Relaxed structures: TaWS2Se2

In TaWS2Se2, one Se atom in 8 was replaced by P or Bi. All runs used one cell of 24 atoms, in which the atoms and the lattice relaxed.

P substituting for Se in TaWS2Se2 (P-6m2), 1 in 8, relaxed in r2SCAN+D3(BJ) (VASP):
{"group": "P3m1", "cell": {"a": 6.633, "c": 12.503}, "sites": [["P", "1b", "1/3", "2/3", 0.3792], ["S", "1a", 0, 0, 0.1227], ["S", "1a", 0, 0, 0.8811], ["S", "3d", 0.0023, 0.5011, 0.8764], ["S", "3d", 0.0037, 0.5018, 0.1268], ["Se", "1b", "1/3", "2/3", 0.6331], ["Se", "3d", 0.3316, 0.1658, 0.6293], ["Se", "3d", 0.3336, 0.1668, 0.3648], ["Ta", "1b", "1/3", "2/3", 0.0007], ["Ta", "3d", 0.344, 0.172, 0.0018], ["W", "1a", 0, 0, 0.4966], ["W", "3d", 0.0053, 0.5027, 0.4965]]}

P substituting for Se in TaWS2Se2 (P-6m2), 1 in 8, relaxed in PBE+D3(BJ) (VASP):
{"group": "P3m1", "cell": {"a": 6.581, "c": 12.225}, "sites": [["P", "1b", "1/3", "2/3", 0.3725], ["S", "1a", 0, 0, 0.1293], ["S", "1a", 0, 0, 0.874], ["S", "3d", 0.0018, 0.5009, 0.1302], ["S", "3d", 0.5001, 0.0002, 0.8729], ["Se", "1b", "1/3", "2/3", 0.6381], ["Se", "3d", 0.3323, 0.1662, 0.6345], ["Se", "3d", 0.3338, 0.1669, 0.3603], ["Ta", "1b", "1/3", "2/3", 0.0004], ["Ta", "3d", 0.3353, 0.1676, 0.0017], ["W", "1a", 0, 0, 0.4971], ["W", "3d", 0.0058, 0.5029, 0.4966]]}
